Magnetic moments of BaSr2Ni6O12 (P-6)

The starting structure is that of BaSr2In6O12 (P3), with In replaced by Ni.

VASP relaxed the atoms and the lattice in PBE+U, with PBE PAW potentials (O, Ni_pv, Sr_sv, Ba_sv_GW), a 520 eV cutoff, Gaussian smearing of 0.05 eV, U = 6.2 eV on Ni d and 3×3×7 k-points along the computed cell's own vectors. r2SCAN was run once at that geometry, with no U, from the same starting spins. The spins are collinear and spin–orbit coupling is left out, so no moment has an orbital part. An atom's moment is the part within a sphere round it, so the atoms' moments needn't add up to the cell's. In a test, such moments on V to Ni lay typically 0.2 to 0.4 μB from measured ordered moments. In a test, a search of spin orders like the one below ended with antiparallel spins for three in four known antiferromagnets, and with parallel ones for seven in eight ferromagnets.

Computing times, on virtual CPUs of a shared Intel Xeon server
Method | k-points | Work | Runs | Total CPU time
PBE+U (VASP) | 3×3×7 | 1 cell of 21 atoms, relaxed | 10 | 9.4 h
r2SCAN (VASP) | 3×3×7 | 1 cell of 21 atoms, fixed geometry | 1 | 73 min
A total includes any relaxation, mostly from another method's geometry, and further runs for band edges, spin states, other properties or references, whose cells and meshes can differ.

In a metal, r2SCAN tends to overstate moments. The PBE+U formation energy is against the pure elements, each relaxed by the same method but with no U on Ni. It includes the fitted corrections of Wang et al. (2021) that the Materials Project uses: −0.687 eV for each O and −2.541 eV for each Ni. In a test on known compounds, such values lay typically 0.05 eV per atom from measured enthalpies, and over 0.18 in one case of ten. It doesn't show whether the crystal is stable against other compounds.

Property | Method and value
Net spin moment of the 21-atom cell | PBE+U gives 6.00 μB, r2SCAN gives 6.00 μB
Formation energy | PBE+U gives −1.526 eV/atom
Volume | PBE+U gives 11.42 Å³ per atom

In PBE+U the state given has parallel spins, and no gap or one of under 0.1 eV. Its spins started with sizes of 3 μB on Ni. The crystal was first relaxed from a start with parallel spins, and two other patterns of signs were then tried at that geometry. The first state is the one given. The nearest other had antiparallel spins that don't cancel, with a net moment of 1.88 μB for this cell, and lay 104 meV per atom of Ni above it. An order that wasn't tried may lie lower. The relaxation kept the symmetry of the atoms and their starting spins. Any distortions of under 0.02 Å were then averaged out. The crystal started in the space group P3 and ended in P-6. r2SCAN reached another spin state than PBE+U did.

The crystal is hexagonal (P-6). Its 21-atom cell in POSCAR format:
BaSr2Ni6O12
1.0
9.4084 0 0
-4.7042 8.1479 0
0 0 3.1294
O Ni Sr Ba
12 6 2 1
Direct
0.3916 0.8846 0.2549
0.493 0.6084 0.2549
0.1154 0.507 0.2549
0.5981 0.1064 0.7549
0.5082 0.4019 0.7549
0.8936 0.4918 0.7549
0.3265 0.1174 0.2549
0.7909 0.6735 0.2549
0.8826 0.2091 0.2549
0.7073 0.8937 0.7549
0.1864 0.2927 0.7549
0.1063 0.8136 0.7549
0.9951 0.6471 0.2549
0.652 0.0049 0.2549
0.3529 0.348 0.2549
0.0068 0.3574 0.7549
0.3506 0.9932 0.7549
0.6426 0.6494 0.7549
0.6667 0.3333 0.2549
0.3333 0.6667 0.7549
0 0 0.2549

Spin moments in μB, in the same order of atoms:
PBE+U: −0.17 −0.17 −0.17 −0.19 −0.19 −0.19 −0.28 −0.28 −0.28 −0.23 −0.23 −0.23 1.57 1.57 1.57 1.43 1.43 1.43 0.01 0.00 0.01
r2SCAN: 0.05 0.05 0.05 0.03 0.03 0.03 −0.13 −0.13 −0.13 −0.09 −0.09 −0.09 1.21 1.21 1.21 0.91 0.91 0.91 0.01 0.00 0.01